Magnetic moments of Sc3CoGeSi (Pnma)

The starting structure is that of Tb3NiGe2 (Pnma), with Ni replaced by Co, the Ge on one of its sites replaced by Si, and Tb replaced by Sc.

VASP relaxed the atoms and the lattice in PBE, with PBE PAW potentials (Si, Sc_sv, Co, Ge_d), a 520 eV cutoff, Gaussian smearing of 0.1 eV and 3×7×3 k-points along the computed cell's own vectors. The spins are collinear and spin–orbit coupling is left out, so no moment has an orbital part. An atom's moment is the part within a sphere round it, so the atoms' moments needn't add up to the cell's.

Computing times, on virtual CPUs of a shared server
Method | k-points | Work | Runs | Total CPU time
PBE (VASP) | 3×7×3 | 1 cell of 24 atoms, relaxed | 6 | 5.5 h
A total includes any relaxation, mostly from another method's geometry, and further runs for band edges, spin states, other properties or references, whose cells and meshes can differ.

The PBE formation energy is against the pure elements, each relaxed by the same method, and has no fitted corrections. In a test on known compounds, such values lay typically 0.05 eV per atom from measured enthalpies, and over 0.18 in one case of ten. It doesn't show whether the crystal is stable against other compounds.

Property | Method and value
Net spin moment of the 24-atom cell | PBE gives 0.00 μB
Formation energy | PBE gives −0.708 eV/atom
Volume | PBE gives 18.24 Å³ per atom

In PBE the state given has no atom with a moment of 0.1 μB or more, and no gap or one of under 0.1 eV. Its spins started with sizes of 2.5 μB on Co. The crystal was first relaxed from a start with parallel spins, and two other patterns of signs were then tried at that geometry. Both ended with much the same moments as the first. An order that wasn't tried may lie lower. The relaxation kept the symmetry of the atoms and their starting spins. Any distortions of under 0.02 Å were then averaged out.

The crystal is orthorhombic, Pnma (No. 62), with a = 10.822 Å, b = 4.015 Å, c = 10.075 Å. These and the sites are of the conventional cell, and the computed one has 24 atoms.

Element | Site | Position | Spin moment in PBE (μB)
Si | 4c | 0.1899, 3/4, 0.4984 | 0.00
Sc | 4c | 0.3699, 1/4, 0.4372 | 0.00
Sc | 4c | 0.0540, 1/4, 0.3715 | 0.00
Sc | 4c | 0.2282, 1/4, 0.6988 | 0.00
Co | 4c | 0.1288, 1/4, 0.1238 | 0.00
Ge | 4c | 0.0096, 3/4, 0.1819 | 0.00